Relaxed structures: W3Ni

Films of W3Ni with (111) faces were cut to different thicknesses. Each has the bulk's composition, and bare surfaces. The in-plane lattice was held at the bulk's, and all atoms relaxed.

The (111) surface of W3Ni (Pm-3m), 4.5 Å film, relaxed in PBEsol (Quantum ESPRESSO):
8
Lattice="5.459 0 0 -2.7295 4.7276 0 0 0 15.2307" pbc="T T F"
Ni 2.73 1.576 6.524
W 0 1.591 6.603
W -1.352 3.932 6.603
W 1.352 3.932 6.603
W 1.378 0.795 8.628
W 4.081 0.795 8.628
W 2.73 3.137 8.628
Ni 0 3.152 8.707

The (111) surface of W3Ni (Pm-3m), 6.7 Å film, relaxed in PBEsol (Quantum ESPRESSO):
12
Lattice="5.459 0 0 -2.7295 4.7276 0 0 0 17.4614" pbc="T T F"
W 0 1.602 6.562
Ni 2.73 1.576 6.554
W -1.342 3.927 6.562
W 1.342 3.927 6.562
W 1.365 0.788 8.731
W 4.094 0.788 8.731
Ni 0 3.152 8.731
W 2.73 3.152 8.731
Ni 0 0 10.907
W -1.342 2.377 10.899
W 1.342 2.377 10.899
W 0 4.702 10.899

The (111) surface of W3Ni (Pm-3m), 8.9 Å film, relaxed in PBEsol (Quantum ESPRESSO):
16
Lattice="5.459 0 0 -2.7295 4.7276 0 0 0 19.6921" pbc="T T F"
W 0 1.598 6.559
Ni 2.73 1.576 6.565
W -1.346 3.929 6.559
W 1.346 3.929 6.559
W 1.362 0.786 8.731
W 4.097 0.786 8.731
Ni 0 3.152 8.731
W 2.73 3.155 8.731
Ni 0 0 10.961
W -1.362 2.366 10.961
W 1.362 2.366 10.961
W 0 4.724 10.961
W 0 1.554 13.133
Ni 2.73 1.576 13.127
W -1.384 3.951 13.133
W 1.384 3.951 13.133

The (111) surface of W3Ni (Pm-3m), 11.2 Å film, relaxed in PBEsol (Quantum ESPRESSO):
20
Lattice="5.459 0 0 -2.7295 4.7276 0 0 0 21.9227" pbc="T T F"
W 0 1.6 6.559
Ni 2.73 1.576 6.57
W -1.344 3.928 6.559
W 1.344 3.928 6.559
W 1.359 0.784 8.727
W 4.1 0.784 8.727
Ni 0 3.152 8.723
W 2.73 3.159 8.727
Ni 0 0 10.961
W 2.73 0 10.961
W -1.365 2.364 10.961
W 1.365 2.364 10.961
W 0 1.569 13.196
Ni 2.73 1.576 13.199
W -1.371 3.943 13.196
W 1.371 3.943 13.196
W 1.385 0.8 15.364
W 4.074 0.8 15.364
W 2.73 3.128 15.364
Ni 0 3.152 15.353
